Crystal record: TlNaCdS2 (P2/c)

TlNaCdS2 was derived from KAgCdS2 (P2/c) by replacing K by Tl, then replacing Ag by Na.

PBEsol: plane-wave DFT (VASP), gave the structure
G0W0@r2SCAN: many-body GW (VASP), at the PBEsol geometry

Computing times, on virtual CPUs of a shared Intel Xeon server
Method | k-points | One run
PBEsol (VASP) | 4×5×4 | 5.2 min on 1 CPU
Hartree-Fock (VASP) | 2×3×2 | 3.2 min on 12 CPUs
HSE06 (VASP) | 2×3×2 | 2.3 min on 12 CPUs
G0W0@r2SCAN (VASP) | 2×3×2 | 51 min on 16 CPUs
One run is the wall time to compute the 10-atom cell from scratch, at fixed geometry with those k-points, plus any analysis of its bands, orbitals and charges, which differs between methods.

An atom moved by 1.2 Å as the cell relaxed, so its bonds may not be those that it was built with. The cell's proportions changed by 29% as it relaxed. A machine-learned potential finds that this structure, once disturbed, distorts and gains at least 71 meV per atom. The G0W0@r2SCAN gap is rough, as its basis and k-mesh aren't fully converged. Spin-orbit coupling is left out of the properties listed below, though the crystal holds Tl. The formation energy's elemental references include the S8 molecule.

data_TlNaCdS2
_symmetry_space_group_name_H-M 'P2/c'
_symmetry_Int_Tables_number 13
_cell_length_a 6.885
_cell_length_b 6.834
_cell_length_c 6.755
_cell_angle_alpha 90
_cell_angle_beta 105.56
_cell_angle_gamma 90
loop_
_atom_site_label
_atom_site_fract_x
_atom_site_fract_y
_atom_site_fract_z
S1 0.2786 0.184 0.944
Tl1 0 0.1301 0.25
Na1 0.5 0.5 0
Cd1 0.5 0.0053 0.75

At 0 K, PBEsol finds it unstable, with imaginary vibration at the zone centre (down to 75i cm⁻¹).

Band gap (eV): PBEsol gives 1.54, G0W0@r2SCAN gives 2.74
Formation energy (eV/atom): PBEsol gives −0.517
Volume per atom (Å³): PBEsol gives 30.62
Harmonic-mean electron mass (m_e): PBEsol gives 0.433

In PBEsol the gap is direct; the valence edge is mainly S p; the conduction edge is mainly Tl p, S p and S s. Hartree-Fock typically makes a semiconductor's gap 5.9 eV too wide. Hartree-Fock in the program VASP disagrees on the band gap, giving 7.36 eV. The machine-learned potential PET-MAD-S 1.6 disagrees on the formation energy, giving −0.719 eV/atom.